Relaxed structures: Hg4SSeTe2

In Hg4SSeTe2, every Hg atom was replaced by Zn or Cd. Each began in the structure of Hg4SSeTe2, and the atoms and the lattice relaxed within its symmetry.

Hg4SSeTe2 (I-42m), relaxed in PBEsol:
{"group": "I-42m", "cell": {"a": 6.265, "c": 12.494}, "sites": [["Hg", "8i", 0.2423, 0.2423, 0.6142], ["S", "2b", 0, 0, 0.5], ["Se", "2a", 0, 0, 0], ["Te", "4d", 0, 0.5, 0.25]]}

Hg4SSeTe2 (I-42m), relaxed in r2SCAN+D3(BJ)-ATM:
{"group": "I-42m", "cell": {"a": 6.301, "c": 12.526}, "sites": [["Hg", "8i", 0.2425, 0.2425, 0.6142], ["S", "2b", 0, 0, 0.5], ["Se", "2a", 0, 0, 0], ["Te", "4d", 0, 0.5, 0.25]]}

Zn4SSeTe2 (I-42m), relaxed in r2SCAN+D3(BJ)-ATM:
{"group": "I-42m", "cell": {"a": 5.811, "c": 11.546}, "sites": [["S", "2b", 0, 0, 0.5], ["Se", "2a", 0, 0, 0], ["Te", "4d", 0, 0.5, 0.25], ["Zn", "8i", 0.2412, 0.2412, 0.6125]]}

Cd4SSeTe2 (I-42m), relaxed in r2SCAN+D3(BJ)-ATM:
{"group": "I-42m", "cell": {"a": 6.268, "c": 12.443}, "sites": [["Cd", "8i", 0.2426, 0.2426, 0.613], ["S", "2b", 0, 0, 0.5], ["Se", "2a", 0, 0, 0], ["Te", "4d", 0, 0.5, 0.25]]}

Cd4SSeTe2 (I-42m), held on the lattice of Hg4SSeTe2, relaxed in r2SCAN:
{"group": "I-42m", "cell": {"a": 6.328, "c": 12.587}, "sites": [["Cd", "8i", 0.2426, 0.2426, 0.6132], ["S", "2b", 0, 0, 0.5], ["Se", "2a", 0, 0, 0], ["Te", "4d", 0, 0.5, 0.25]]}

Cd4SSeTe2 (I-42m), held on the lattice of Hg4SSeTe2, relaxed in PBEsol:
{"group": "I-42m", "cell": {"a": 6.265, "c": 12.494}, "sites": [["Cd", "8i", 0.2424, 0.2424, 0.6133], ["S", "2b", 0, 0, 0.5], ["Se", "2a", 0, 0, 0], ["Te", "4d", 0, 0.5, 0.25]]}

Cd4SSeTe2 (I-42m), held on the lattice of Hg4SSeTe2, relaxed in r2SCAN+D3(BJ)-ATM:
{"group": "I-42m", "cell": {"a": 6.301, "c": 12.525}, "sites": [["Cd", "8i", 0.2426, 0.2426, 0.6131], ["S", "2b", 0, 0, 0.5], ["Se", "2a", 0, 0, 0], ["Te", "4d", 0, 0.5, 0.25]]}
